Relaxed structures: Sn3SiO8

Biaxial strain was applied to Sn3SiO8 in the (0001) plane. Positive strain is tensile. Indices refer to the conventional cell of the ordered crystal (R-3). On the cubic axes of the simpler crystal in which Si and Sn aren't told apart, (0001) is of the type {111}. The atoms and the rest of the lattice relaxed, so that the only stress is the imposed one.

Sn3SiO8 (R-3), -1% biaxial strain in the (0001) plane, relaxed in PBEsol (VASP):
{"group": "R-3", "cell": {"a": 6.838, "c": 8.865}, "sites": [["O", "6c", 0, 0, 0.1409], ["O", "18f", 0.053, 0.2488, 0.6079], ["Si", "3b", 0, 0, 0.5], ["Sn", "9d", 0, 0.5, 0.5]]}

Sn3SiO8 (R-3), -0.5% biaxial strain in the (0001) plane, relaxed in PBEsol (VASP):
{"group": "R-3", "cell": {"a": 6.873, "c": 8.841}, "sites": [["O", "6c", 0, 0, 0.1414], ["O", "18f", 0.0529, 0.2488, 0.6078], ["Si", "3b", 0, 0, 0.5], ["Sn", "9d", 0, 0.5, 0.5]]}

Sn3SiO8 (R-3), +0.5% biaxial strain in the (0001) plane, relaxed in PBEsol (VASP):
{"group": "R-3", "cell": {"a": 6.942, "c": 8.795}, "sites": [["O", "6c", 0, 0, 0.1423], ["O", "18f", 0.0527, 0.2487, 0.6077], ["Si", "3b", 0, 0, 0.5], ["Sn", "9d", 0, 0.5, 0.5]]}

Sn3SiO8 (R-3), +1% biaxial strain in the (0001) plane, relaxed in PBEsol (VASP):
{"group": "R-3", "cell": {"a": 6.976, "c": 8.773}, "sites": [["O", "6c", 0, 0, 0.1428], ["O", "18f", 0.0526, 0.2487, 0.6076], ["Si", "3b", 0, 0, 0.5], ["Sn", "9d", 0, 0.5, 0.5]]}

Sn3SiO8 (R-3), +1% biaxial strain in the (0001) plane, other dimensions held, relaxed in PBEsol (VASP):
{"group": "R-3", "cell": {"a": 6.976, "c": 8.818}, "sites": [["O", "6c", 0, 0, 0.1427], ["O", "18f", 0.0532, 0.2488, 0.6076], ["Si", "3b", 0, 0, 0.5], ["Sn", "9d", 0, 0.5, 0.5]]}
